Fe7Co4Pd3 (P4/mmm)

Fe7Co4Pd3 was modelled from Fe7Co4Ni3 (P4/mmm; itself made from CoFe by substitution) by replacing Ni by Pd.

The geometry is from PBE (our DFT code, 420 eV cutoff) under symmetry constraints. Single-point runs followed with r2SCAN (our DFT code).

Computing times, on virtual CPUs of a shared Intel Xeon (Granite Rapids) server
Method | k-points | One run
PBE (our DFT code) | 12×12×2 | 1.9 min on 8 CPUs
r2SCAN (our DFT code) | 12×12×2 | 2.8 min on 6 CPUs
One run is the wall time to compute the 14-atom cell from scratch, at fixed geometry with those k-points, plus any analysis of its bands, orbitals and charges, which differs between methods.

The density of states is a broadened average over interpolated bands, and can be 20% or more from the value at the Fermi level itself. The spins were started parallel, and another order may lie lower.

Formation energy (eV/atom): PBE gives −0.043
Spin moment per atom (μB): PBE gives 2.01, r2SCAN gives 2.12
Volume per atom (Å³): PBE gives 12.57
Density of states within 0.4 eV of E_F (states/eV per atom): PBE gives 0.80, r2SCAN gives 0.55

It has no band gap in PBE, and the states at the Fermi level are mainly Fe d. Local-orbital PBE in the program CP2K has no result, as it didn't converge within the allowed steps. The machine-learned potential SevenNet-l3i5 has no result, as it relaxes the parent to another structure.

Tetragonal, P4/mmm (No. 123), with a = 2.778 Å, c = 22.794 Å
Fe 2g (0, 0, 0.2583), 2g (0, 0, 0.1287), 1a (0, 0, 0), 2g (0, 0, 0.4196)
Co 2h (1/2, 1/2, 0.1921), 2h (1/2, 1/2, 0.0643)
Pd 2h (1/2, 1/2, 0.3384), 1d (1/2, 1/2, 1/2)